TiIrRu2Si4 (Pm)

TiIrRu2Si4 was modelled from TiIrPd2Si4 (Pm; itself made from TiSi by substitution) by replacing Pd by Ru.

Structure relaxed by PBEsol in the program VASP. Relaxed separately: the machine-learned potential SevenNet-l3i5.

Computing times, on virtual CPUs of a shared server
Method | k-points | One run
PBEsol (VASP) | 8×10×7 | not given
rSCAN (GPAW) | 8×10×7 | 4.6 min on 8 CPUs
SevenNet-l3i5 | n/a | under 1 s on 1 CPU
One run is the wall time to compute the 8-atom cell from scratch, at fixed geometry with those k-points, plus any analysis of its bands, orbitals and charges, which differs between methods.

The cell's proportions changed by 31% as it relaxed. The density of states is a broadened average over interpolated bands, and can be 20% or more from the value at the Fermi level itself.

The crystal is monoclinic (Pm). Its primitive cell in POSCAR format:
TiIrRu2Si4
1.0
0 5.276 -0.6544
3.9581 0 0
0 -2.0454 -4.9134
Si Ti Ru Ir
4 1 2 1
Direct
0.8523 0.5 0.6164
0.1026 0 0.393
0.3809 0 0.8898
0.6667 0.5 0.1028
0.1789 0.5 0.0799
0.6332 0 0.3762
0.8528 0 0.9429
0.3328 0.5 0.5991

At 0 K, SevenNet-l3i5 finds no imaginary vibration in a supercell of 64 atoms.

Method | Formation energy (eV/atom) | Volume per atom (Å³) | Bulk modulus (GPa) | Density of states at E_F (states/eV per atom)
PBEsol | −0.565 | 13.49 | n/a | 0.42
SevenNet-l3i5 | −0.607 | 13.62 | 193 | n/a

It has no band gap in PBEsol.